Computed properties of Ta3Mn3Ir3AlTl2 (Imm2)

This crystal was modelled from TaMnIrAl (F-43m) by replacing 66.7% of the Al by Tl in an ordered pattern.

How was it computed?
Our DFT code relaxed the cell in r2SCAN, with our DFT code's soft PAW datasets, plane waves to 500 eV, Gaussian smearing of 0.1 eV. A copy was also relaxed with the hybrid HSE06 (our DFT code), PBEsol (our DFT code) and the machine-learned potential SevenNet-0.

Computing times, on virtual CPUs of a shared Intel Xeon server
Method | k-points | One run
r2SCAN (our DFT code) | 7×7×7 | 2.8 min on 2 CPUs
PBEsol (our DFT code) | 7×7×7 | 3.3 min on 1 CPU
TM (VASP) | 7×7×7 | not given
r2SCAN+rVV10 (our DFT code) | 7×7×7 | 3.9 min on 1 CPU
HSE06 (our DFT code) | 7×7×7 | 2.4 min on 12 CPUs
SevenNet-0 | n/a | under 1 s on 1 CPU
One run is the wall time to compute the 12-atom cell from scratch, at fixed geometry with those k-points, plus any analysis of its bands, orbitals and charges, which differs between methods.

The properties listed below are for a state with no moment on Mn. Spin-orbit coupling is left out of the properties listed below, though the crystal holds Ir and Tl. The formation energy's elemental references include antiferromagnetic fcc Mn. The density of states is a broadened average over interpolated bands, and can be 20% or more from the value at the Fermi level itself.

Where are the atoms?
data_Ta3Mn3Ir3AlTl2
_symmetry_space_group_name_H-M 'Imm2'
_symmetry_Int_Tables_number 44
_cell_length_a 4.405
_cell_length_b 13.241
_cell_length_c 6.275
_cell_angle_alpha 90
_cell_angle_beta 90
_cell_angle_gamma 90
loop_
_atom_site_label
_atom_site_fract_x
_atom_site_fract_y
_atom_site_fract_z
Tl1 0 0.3334 0.4989
Al1 0 0 0.5021
Mn1 0 0.1602 0.7421
Mn2 0.5 0 0.2643
Ta1 0 0.3342 0.0001
Ta2 0 0 0.9974
Ir1 0 0.5 0.2311
Ir2 0 0.1582 0.2614

What is known of its stability?
At 0 K, r2SCAN finds no imaginary vibration at the zone centre.

What does the calculation predict?
Property | r2SCAN | HSE06 | PBEsol | SevenNet-0
Band gap (eV) | 0.27 | 0.97 | 0.00 | n/a
Formation energy (eV/atom) | −0.070 | 0.066 | −0.097 | −0.158
Volume per atom (Å³) | 15.25 | 15.21 | 15.02 | 15.98
Bulk modulus (GPa) | n/a | n/a | n/a | 157
Density of states within 0.4 eV of E_F (states/eV per atom) | n/a | n/a | 0.56 | n/a